Relaxed structures: Ti3Pd2PtGe2Si

In Ti3Pd2PtGe2Si, every Pt atom was replaced by Ni or Ir. Each began in the structure of Ti3Pd2PtGe2Si, and the atoms and the lattice relaxed within its symmetry.

Ti3Pd2PtGe2Si (Amm2), relaxed in LDA (GPAW):
{"group": "Amm2", "cell": {"a": 3.646, "b": 11.202, "c": 6.446}, "sites": [["Ge", "4e", 0.5, 0.1668, 0.4985], ["Pd", "4e", 0.5, 0.1269, 0.1254], ["Pt", "2b", 0.5, 0, 0.7488], ["Si", "2a", 0, 0, 0.0018], ["Ti", "2a", 0, 0, 0.4134], ["Ti", "4d", 0, 0.2051, 0.7942]]}

Ti3Pd2PtGe2Si (Amm2), relaxed in MS-B86bl (VASP):
{"group": "Amm2", "cell": {"a": 3.711, "b": 11.335, "c": 6.503}, "sites": [["Ge", "4e", 0.5, 0.1665, 0.4994], ["Pd", "4e", 0.5, 0.1267, 0.125], ["Pt", "2b", 0.5, 0, 0.7492], ["Si", "2a", 0, 0, 0.0002], ["Ti", "2a", 0, 0, 0.4134], ["Ti", "4d", 0, 0.205, 0.7943]]}

Ti3NiPd2Ge2Si (Amm2), relaxed in PBEsol (VASP):
{"group": "Amm2", "cell": {"a": 3.655, "b": 11.191, "c": 6.325}, "sites": [["Ge", "4e", 0.5, 0.1617, 0.5078], ["Ni", "2b", 0.5, 0, 0.751], ["Pd", "4e", 0.5, 0.125, 0.1208], ["Si", "2a", 0, 0, 0.98], ["Ti", "2a", 0, 0, 0.4203], ["Ti", "4d", 0, 0.207, 0.7957]]}

Ti3NiPd2Ge2Si (Amm2), relaxed in LDA (GPAW):
{"group": "Amm2", "cell": {"a": 3.627, "b": 11.09, "c": 6.265}, "sites": [["Ge", "4e", 0.5, 0.1615, 0.5082], ["Ni", "2b", 0.5, 0, 0.7509], ["Pd", "4e", 0.5, 0.125, 0.121], ["Si", "2a", 0, 0, 0.979], ["Ti", "2a", 0, 0, 0.4204], ["Ti", "4d", 0, 0.2074, 0.7957]]}

Ti3IrPd2Ge2Si (Amm2), unstable to distortion according to a learned potential, relaxed in PBEsol (VASP):
{"group": "Amm2", "cell": {"a": 3.652, "b": 11.327, "c": 6.464}, "sites": [["Ge", "4e", 0.5, 0.1672, 0.4995], ["Ir", "2b", 0.5, 0, 0.7481], ["Pd", "4e", 0.5, 0.1251, 0.1242], ["Si", "2a", 0, 0, 0.9955], ["Ti", "2a", 0, 0, 0.4224], ["Ti", "4d", 0, 0.2035, 0.7934]]}

Ti3IrPd2Ge2Si (Amm2), unstable to distortion according to a learned potential, relaxed in LDA (GPAW):
{"group": "Amm2", "cell": {"a": 3.627, "b": 11.23, "c": 6.409}, "sites": [["Ge", "4e", 0.5, 0.1672, 0.4993], ["Ir", "2b", 0.5, 0, 0.7483], ["Pd", "4e", 0.5, 0.1254, 0.1241], ["Si", "2a", 0, 0, 0.9962], ["Ti", "2a", 0, 0, 0.4224], ["Ti", "4d", 0, 0.2036, 0.7931]]}

Ti3IrPd2Ge2Si (Amm2), unstable to distortion according to a learned potential, relaxed in MS-B86bl (VASP):
{"group": "Amm2", "cell": {"a": 3.695, "b": 11.35, "c": 6.47}, "sites": [["Ge", "4e", 0.5, 0.1669, 0.4999], ["Ir", "2b", 0.5, 0, 0.7477], ["Pd", "4e", 0.5, 0.125, 0.1241], ["Si", "2a", 0, 0, 0.994], ["Ti", "2a", 0, 0, 0.424], ["Ti", "4d", 0, 0.2042, 0.7932]]}
